Crystal record: Ti5Ta (P-1)

This crystal was built from Ti5Mo (P-1) by replacing Mo by Ta.

Method
Our DFT code relaxed the cell in r2SCAN, with our DFT code's soft PAW datasets, plane waves to 500 eV, Gaussian smearing of 0.1 eV. A copy was also relaxed with the hybrid HSE06 (our DFT code) and PBEsol (our DFT code).

Computing times, on virtual CPUs of a shared AMD EPYC server
Method | k-points | One run
r2SCAN (our DFT code) | 15×8×6 | 2.6 min on 1 CPU
PBEsol (our DFT code) | 15×8×6 | 93 s on 1 CPU
OFR2 (VASP) | 15×8×6 | not given
r2SCAN (our DFT code, second run) | 15×8×6 | 86 s on 1 CPU
HSE06 (our DFT code) | 12×7×5 | 68 s on 6 CPUs
One run is the wall time to compute the 6-atom cell from scratch, at fixed geometry with those k-points, plus any analysis of its bands, orbitals and charges, which differs between methods.

A machine-learned potential finds that this structure, once disturbed, distorts and gains at least 8 meV per atom. HSE06 tends to make a metal's bands too wide and its moments too large, so a GGA is often nearer to measurement. The density of states is a broadened average over interpolated bands, and can be 20% or more from the value at the Fermi level itself.

Structure
The crystal is triclinic (P-1). Its primitive cell in JSON:
{"lattice_angstrom": [[2.8542, -0.0265, -0.0159], [1.2616, 5.3049, 0.013], [1.2951, 1.2742, 6.8649]], "species": ["Ti", "Ti", "Ti", "Ti", "Ti", "Ta"], "fractional": [[0.0, 0.0, 0.0], [0.1999, 0.1848, 0.3395], [0.8001, 0.8152, 0.6605], [0.4739, 0.3312, 0.6702], [0.5261, 0.6688, 0.3298], [0.5, 0.5, 0.0]]}

Properties
Property | r2SCAN | HSE06 | PBEsol
Formation energy (eV/atom) | 0.077 | 0.100 | 0.061
Volume per atom (Å³) | 17.37 | 17.42 | 16.78
Bulk modulus (GPa) | n/a | n/a | 125
Density of states at E_F (states/eV per atom) | 1.42 | 0.86 | 1.52
Shear modulus (GPa) | n/a | n/a | 38

It has no band gap in r2SCAN, and the states at the Fermi level are mainly Ti d. It has none in HSE06 either. The machine-learned potential SevenNet-l3i5 disagrees on the shear modulus, giving 11 GPa.

Stability
At 0 K, r2SCAN finds it unstable, with imaginary vibration at the zone centre (down to 75i cm⁻¹). In r2SCAN it is unstable against its elements.